Relaxed structures: Bi2Se2Te

In Bi2Se2Te, one Bi atom in 14 was replaced by Na, As or Ru. All runs used one cell of 35 atoms, in which the atoms and the lattice relaxed.

Bi2Se2Te (R-3m), relaxed in r2SCAN+rVV10:
{"group": "R-3m", "cell": {"a": 4.235, "c": 29.966}, "sites": [["Bi", "6c", 0, 0, 0.4041], ["Se", "6c", 0, 0, 0.2125], ["Te", "3a", 0, 0, 0]]}

Na substituting for Bi in Bi2Se2Te (R-3m), 1 in 14, relaxed in r2SCAN+rVV10:
{"group": "R3", "cell": {"a": 11.172, "c": 29.629}, "sites": [["Bi", "3a", 0, 0, 0.9783], ["Bi", "9b", 0.0408, 0.237, 0.6413], ["Bi", "9b", 0.0546, 0.242, 0.8324], ["Bi", "9b", 0.1378, 0.7117, 0.1658], ["Bi", "9b", 0.141, 0.713, 0.9766], ["Na", "3a", 0, 0, 0.1625], ["Se", "3a", 0, 0, 0.3611], ["Se", "3a", 0, 0, 0.7828], ["Se", "9b", 0.0433, 0.2374, 0.449], ["Se", "9b", 0.0491, 0.2378, 0.0284], ["Se", "9b", 0.1318, 0.7143, 0.7824], ["Se", "9b", 0.1455, 0.7162, 0.3601], ["Te", "3a", 0, 0, 0.5741], ["Te", "9b", 0.0479, 0.2357, 0.2387], ["Te", "9b", 0.1427, 0.7119, 0.5723]]}

Na substituting for Bi in Bi2Se2Te (R-3m), 1 in 14, relaxed in rVV10:
{"group": "R3", "cell": {"a": 11.42, "c": 29.479}, "sites": [["Bi", "3a", 0, 0, 0.9791], ["Bi", "9b", 0.0408, 0.2371, 0.6429], ["Bi", "9b", 0.0536, 0.2419, 0.8311], ["Bi", "9b", 0.1381, 0.7124, 0.1644], ["Bi", "9b", 0.1412, 0.7131, 0.9783], ["Na", "3a", 0, 0, 0.1607], ["Se", "3a", 0, 0, 0.3635], ["Se", "3a", 0, 0, 0.7803], ["Se", "9b", 0.0445, 0.238, 0.4466], ["Se", "9b", 0.0488, 0.2374, 0.0306], ["Se", "9b", 0.1345, 0.7146, 0.7801], ["Se", "9b", 0.145, 0.7157, 0.3628], ["Te", "3a", 0, 0, 0.5737], ["Te", "9b", 0.0473, 0.2353, 0.2386], ["Te", "9b", 0.1422, 0.7119, 0.5722]]}

As substituting for Bi in Bi2Se2Te (R-3m), 1 in 14, relaxed in r2SCAN+rVV10:
{"group": "R3", "cell": {"a": 11.154, "c": 29.975}, "sites": [["As", "3a", 0, 0, 0.2673], ["Bi", "3a", 0, 0, 0.4536], ["Bi", "9b", 0.045, 0.807, 0.1187], ["Bi", "9b", 0.0577, 0.8137, 0.927], ["Bi", "9b", 0.1354, 0.4277, 0.4547], ["Bi", "9b", 0.1387, 0.4269, 0.2604], ["Se", "3a", 0, 0, 0.0688], ["Se", "3a", 0, 0, 0.6438], ["Se", "9b", 0.0425, 0.8309, 0.3094], ["Se", "9b", 0.0458, 0.8078, 0.7363], ["Se", "9b", 0.1422, 0.4281, 0.07], ["Se", "9b", 0.1456, 0.4275, 0.6442], ["Te", "3a", 0, 0, 0.8593], ["Te", "9b", 0.0492, 0.8102, 0.5245], ["Te", "9b", 0.146, 0.4331, 0.8573]]}

As substituting for Bi in Bi2Se2Te (R-3m), 1 in 14, relaxed in rVV10:
{"group": "R3", "cell": {"a": 11.391, "c": 29.675}, "sites": [["As", "3a", 0, 0, 0.8396], ["Bi", "3a", 0, 0, 0.0236], ["Bi", "9b", 0.0455, 0.8073, 0.6883], ["Bi", "9b", 0.0569, 0.8134, 0.5005], ["Bi", "9b", 0.1361, 0.428, 0.0243], ["Bi", "9b", 0.1391, 0.4267, 0.8337], ["Se", "3a", 0, 0, 0.2185], ["Se", "3a", 0, 0, 0.6368], ["Se", "9b", 0.0431, 0.8291, 0.8837], ["Se", "9b", 0.0441, 0.8069, 0.3043], ["Se", "9b", 0.1421, 0.428, 0.6383], ["Se", "9b", 0.1451, 0.4272, 0.2191], ["Te", "3a", 0, 0, 0.4306], ["Te", "9b", 0.0495, 0.8101, 0.0958], ["Te", "9b", 0.1468, 0.4338, 0.429]]}

Ru substituting for Bi in Bi2Se2Te (R-3m), 1 in 14, spin-polarized, relaxed in r2SCAN+rVV10:
{"group": "R3", "cell": {"a": 11.111, "c": 29.599}, "sites": [["Bi", "3a", 0, 0, 0.4534], ["Bi", "9b", 0.05, 0.8097, 0.1199], ["Bi", "9b", 0.0534, 0.8113, 0.9296], ["Bi", "9b", 0.1417, 0.4279, 0.4534], ["Bi", "9b", 0.1426, 0.4254, 0.2634], ["Ru", "3a", 0, 0, 0.2506], ["Se", "3a", 0, 0, 0.0689], ["Se", "3a", 0, 0, 0.6485], ["Se", "9b", 0.0387, 0.8407, 0.3018], ["Se", "9b", 0.0391, 0.8043, 0.7357], ["Se", "9b", 0.1421, 0.4252, 0.6474], ["Se", "9b", 0.1426, 0.4286, 0.0684], ["Te", "3a", 0, 0, 0.8577], ["Te", "9b", 0.0513, 0.8113, 0.5242], ["Te", "9b", 0.1573, 0.4473, 0.863]]}

Ru substituting for Bi in Bi2Se2Te (R-3m), 1 in 14, spin-polarized, relaxed in rVV10:
{"group": "R3", "cell": {"a": 11.359, "c": 29.31}, "sites": [["Bi", "3a", 0, 0, 0.9771], ["Bi", "9b", 0.0469, 0.2388, 0.6437], ["Bi", "9b", 0.05, 0.2411, 0.8302], ["Bi", "9b", 0.1428, 0.7167, 0.9771], ["Bi", "9b", 0.1445, 0.7195, 0.164], ["Ru", "3a", 0, 0, 0.1755], ["Se", "3a", 0, 0, 0.3625], ["Se", "3a", 0, 0, 0.777], ["Se", "9b", 0.0467, 0.2375, 0.0301], ["Se", "9b", 0.0506, 0.2413, 0.4447], ["Se", "9b", 0.1377, 0.706, 0.3627], ["Se", "9b", 0.1741, 0.7055, 0.7904], ["Te", "3a", 0, 0, 0.5708], ["Te", "9b", 0.0432, 0.2177, 0.2318], ["Te", "9b", 0.145, 0.7185, 0.571]]}
